Relaxed structures: K2BeGeTe4

One point defect at a time was put into K2BeGeTe4: Ge vacancy; Te vacancy. The perfect cell has 32 atoms. Its lattice was held, and the atoms relaxed.

K2BeGeTe4 (I-4), relaxed in HSE06:
{"group": "I-4", "cell": {"a": 7.72, "c": 9.139}, "sites": [["Be", "2b", 0, 0, 0.5], ["Ge", "2d", 0, 0.5, 0.75], ["K", "2a", 0, 0, 0], ["K", "2c", 0, 0.5, 0.25], ["Te", "8g", 0.1497, 0.7508, 0.6064]]}

K2BeGeTe4 (I-4), relaxed in PBEsol:
{"group": "I-4", "cell": {"a": 7.721, "c": 8.768}, "sites": [["Be", "2b", 0, 0, 0.5], ["Ge", "2d", 0, 0.5, 0.75], ["K", "2a", 0, 0, 0], ["K", "2c", 0, 0.5, 0.25], ["Te", "8g", 0.1529, 0.7524, 0.6035]]}

A neutral Ge vacancy in K2BeGeTe4 (I-4), 32-atom cell, relaxed in HSE06:
31
Lattice="7.7197 7.7197 0 -7.7197 7.7197 0 0 -7.7197 9.1395" pbc="T T T"
Be -3.817 3.836 0.197
Be 3.817 3.881 0.197
Te 2.073 2.212 1.096
Te 5.811 5.024 1.069
Te -2.072 5.505 1.096
Te 1.91 10.412 1.069
K 3.86 7.718 2.304
Ge 0 11.578 2.429
Te -0.15 1.84 2.893
Te 0.151 5.876 2.893
K -3.86 7.718 2.864
Te -6.429 5.554 3.918
Te -1.29 9.883 3.918
K -3.406 3.659 4.14
K 3.406 4.058 4.14
Be 0.309 0 4.39
Be -0.309 7.717 4.39
Te -1.838 -0.982 5.345
Te 1.838 8.699 5.345
Te 2.003 1.177 5.759
Te -2.002 6.539 5.759
Ge -3.86 -0.002 6.691
K 0 -3.861 6.934
K 0 3.858 7.018
Ge 3.86 -0.002 7.175
Te -2.886 2.045 8.04
Te 2.887 5.671 8.04
Te 2.631 -1.892 8.532
Te 5.09 1.889 8.532
K -0.093 0.133 8.807
K 0.093 7.583 8.807

A neutral Ge vacancy in K2BeGeTe4 (I-4), 32-atom cell, relaxed in PBEsol:
31
Lattice="7.7211 7.7211 0 -7.7211 7.7211 0 0 -7.7211 8.7678" pbc="T T T"
Be -3.781 3.786 0.208
Be 3.781 3.932 0.208
Te 2.058 2.274 1.025
Te 5.795 5.061 0.986
Te -2.057 5.444 1.025
Te 1.927 10.378 0.986
K 3.861 7.72 2.249
Ge 0 11.58 2.309
K -3.86 7.72 2.643
Te -0.226 1.899 2.791
Te 0.227 5.819 2.791
Te -6.431 5.593 3.767
Te -1.29 9.846 3.767
K -3.49 3.653 4.012
K 3.491 4.065 4.012
Be 0.264 0.016 4.195
Be -0.263 7.702 4.195
Te -1.798 -1.016 5.154
Te 1.798 8.734 5.154
Te 1.989 1.207 5.461
Te -1.988 6.511 5.461
Ge -3.86 -0.002 6.437
K 0 3.859 6.636
K 0 -3.862 6.745
Ge 3.861 -0.002 6.85
Te -2.892 2.056 7.791
Te 2.893 5.662 7.791
Te 2.592 -1.873 8.207
Te 5.13 1.869 8.207
K -0.108 0.133 8.439
K 0.109 7.585 8.439

A neutral Ge vacancy in K2BeGeTe4 (I-4), 32-atom cell, relaxed in r2SCAN:
31
Lattice="7.7559 7.7559 0 -7.7559 7.7559 0 0 -7.7559 9.0092" pbc="T T T"
Be -3.835 3.822 0.193
Be 3.836 3.931 0.193
Te 5.846 5.074 1.042
Te 1.911 10.435 1.042
Te 2.033 2.279 1.083
Te -2.033 5.474 1.083
K 3.878 7.754 2.277
Ge 0 11.632 2.392
K -3.878 7.754 2.732
Te -0.236 1.843 2.867
Te 0.237 5.91 2.867
Te -6.445 5.594 3.85
Te -1.31 9.915 3.85
K -3.45 3.656 4.107
K 3.451 4.097 4.107
Be 0.294 -0.005 4.33
Be -0.293 7.758 4.33
Te -1.848 -1.004 5.296
Te 1.848 8.757 5.296
Te 2.008 1.194 5.649
Te -2.008 6.559 5.649
Ge -3.878 -0.002 6.63
K 0 -3.88 6.876
K 0 3.876 6.883
Ge 3.878 -0.002 7.046
Te -2.888 2.049 7.982
Te 2.889 5.704 7.982
Te 2.631 -1.904 8.386
Te 5.126 1.901 8.386
K -0.091 0.116 8.667
K 0.092 7.637 8.667

A neutral Te vacancy in K2BeGeTe4 (I-4), 32-atom cell, relaxed in HSE06:
31
Lattice="7.7197 7.7197 0 -7.7197 7.7197 0 0 -7.7197 9.1395" pbc="T T T"
Be -3.836 11.486 0.103
K 0.08 7.739 0.366
Te -1.779 12.72 0.847
Te -1.815 4.954 0.898
Te 2.043 10.477 1.046
Te 1.988 2.753 1.292
K 3.874 7.573 1.993
K -3.764 7.667 2.085
Ge 0.056 11.592 2.317
Ge -0.12 3.768 2.696
Te 1.134 6.014 3.46
Te -6.403 5.741 3.64
Te -1.185 9.737 3.641
K -3.606 3.651 4.071
K 3.6 3.771 4.539
Be 0.029 7.817 4.594
Te -2.172 -0.938 5.044
Be 0.134 -0.497 4.996
Te -2.062 6.634 5.362
Te -5.875 1.327 5.696
Te 1.605 1.083 5.932
Ge -3.872 0.08 6.801
K -0.162 -3.69 6.856
Ge 3.784 -0.084 6.902
K -0.1 4.062 6.874
Te 2.742 5.741 7.977
Te -2.613 1.908 8.159
Te 4.963 1.887 8.172
Te 2.696 -2.041 8.255
K -7.544 0.169 8.858
Be -3.798 -3.776 9.135

A neutral Te vacancy in K2BeGeTe4 (I-4), 32-atom cell, relaxed in PBEsol:
31
Lattice="7.7211 7.7211 0 -7.7211 7.7211 0 0 -7.7211 8.7678" pbc="T T T"
Be -3.815 3.968 0.032
Be 3.85 3.801 0.084
K -0.004 7.721 0.377
Te 1.968 10.466 0.863
Te -1.88 12.774 0.855
Te -1.86 4.948 0.997
Te 1.894 2.728 1.087
K -3.879 7.688 2.048
K 3.813 7.68 1.995
Ge 0.006 11.555 2.205
Ge -0.101 3.676 2.67
Te 1.172 5.926 3.374
Te -6.375 5.648 3.533
Te -1.214 9.641 3.485
K -3.56 3.682 4.043
K 3.72 3.813 4.292
Be 0.054 7.771 4.407
Be 0.177 -0.478 4.756
Te -2.097 -1.008 4.868
Te -1.977 6.599 5.211
Te -5.839 1.339 5.357
Te 1.7 1.164 5.454
Ge -3.843 0.11 6.522
K -0.107 -3.725 6.617
Ge 3.787 -0.034 6.608
K 0.02 4.013 6.596
Te 2.741 5.798 7.725
Te -2.59 2.008 7.803
Te 2.649 -1.99 7.944
Te 4.973 1.964 7.854
K 0.075 7.82 8.376

A neutral Te vacancy in K2BeGeTe4 (I-4), 32-atom cell, relaxed in r2SCAN:
31
Lattice="7.7559 7.7559 0 -7.7559 7.7559 0 0 -7.7559 9.0092" pbc="T T T"
Be -3.829 3.981 0.014
Be 3.868 3.809 0.089
K 0.02 7.769 0.398
Te -1.843 12.812 0.88
Te -1.867 4.99 0.973
Te 1.998 10.519 0.957
Te 1.921 2.745 1.174
K 3.858 7.678 2.022
K -3.875 7.717 2.1
Ge 0.023 11.618 2.275
Ge -0.12 3.74 2.691
Te 1.16 5.982 3.447
Te -6.418 5.685 3.623
Te -1.212 9.721 3.564
K -3.564 3.674 4.081
K 3.699 3.826 4.433
Be 0.042 7.824 4.522
Be 0.175 -0.493 4.898
Te -2.128 -0.972 5.005
Te -2.014 6.632 5.364
Te -5.868 1.341 5.544
Te 1.696 1.135 5.681
Ge -3.873 0.104 6.699
K -0.118 -3.731 6.797
Ge 3.81 -0.051 6.799
K -0.016 4.027 6.794
Te 2.756 5.813 7.893
Te -2.622 1.972 8.022
Te 4.991 1.943 8.051
Te 2.679 -1.994 8.153
K 0.102 7.87 8.624
